Relaxed structures: HfZrN2

In HfZrN2, every Hf atom was replaced by Ti, Nb or Mo. Each began in the structure of HfZrN2, and the atoms and the lattice relaxed within its symmetry.

HfZrN2 (P-6m2), relaxed in MS-PBEl (VASP):
{"group": "P-6m2", "cell": {"a": 3.162, "c": 5.453}, "sites": [["Hf", "1c", "1/3", "2/3", 0], ["N", "2i", "2/3", "1/3", 0.2454], ["Zr", "1b", 0, 0, 0.5]]}

TiZrN2 (P-6m2), relaxed in MS-PBEl (VASP):
{"group": "P-6m2", "cell": {"a": 3.075, "c": 5.31}, "sites": [["N", "2i", "2/3", "1/3", 0.238], ["Ti", "1c", "1/3", "2/3", 0], ["Zr", "1b", 0, 0, 0.5]]}

NbZrN2 (P-6m2), relaxed in MS-PBEl (VASP):
{"group": "P-6m2", "cell": {"a": 3.062, "c": 5.566}, "sites": [["N", "2i", "2/3", "1/3", 0.2391], ["Nb", "1c", "1/3", "2/3", 0], ["Zr", "1b", 0, 0, 0.5]]}

MoZrN2 (P-6m2), relaxed in MS-PBEl (VASP):
{"group": "P-6m2", "cell": {"a": 2.992, "c": 5.66}, "sites": [["Mo", "1c", "1/3", "2/3", 0], ["N", "2i", "2/3", "1/3", 0.2265], ["Zr", "1b", 0, 0, 0.5]]}

NbZrN2 (P-6m2), held on the lattice of HfZrN2, relaxed in r2SCAN (our DFT code):
{"group": "P-6m2", "cell": {"a": 3.164, "c": 5.459}, "sites": [["N", "2i", "2/3", "1/3", 0.2405], ["Nb", "1c", "1/3", "2/3", 0], ["Zr", "1b", 0, 0, 0.5]]}

NbZrN2 (P-6m2), held on the lattice of HfZrN2, relaxed in PBEsol (Quantum ESPRESSO):
{"group": "P-6m2", "cell": {"a": 3.143, "c": 5.414}, "sites": [["N", "2i", "2/3", "1/3", 0.2403], ["Nb", "1c", "1/3", "2/3", 0], ["Zr", "1b", 0, 0, 0.5]]}

NbZrN2 (P-6m2), held on the lattice of HfZrN2, relaxed in MS-PBEl (VASP):
{"group": "P-6m2", "cell": {"a": 3.162, "c": 5.453}, "sites": [["N", "2i", "2/3", "1/3", 0.2402], ["Nb", "1c", "1/3", "2/3", 0], ["Zr", "1b", 0, 0, 0.5]]}
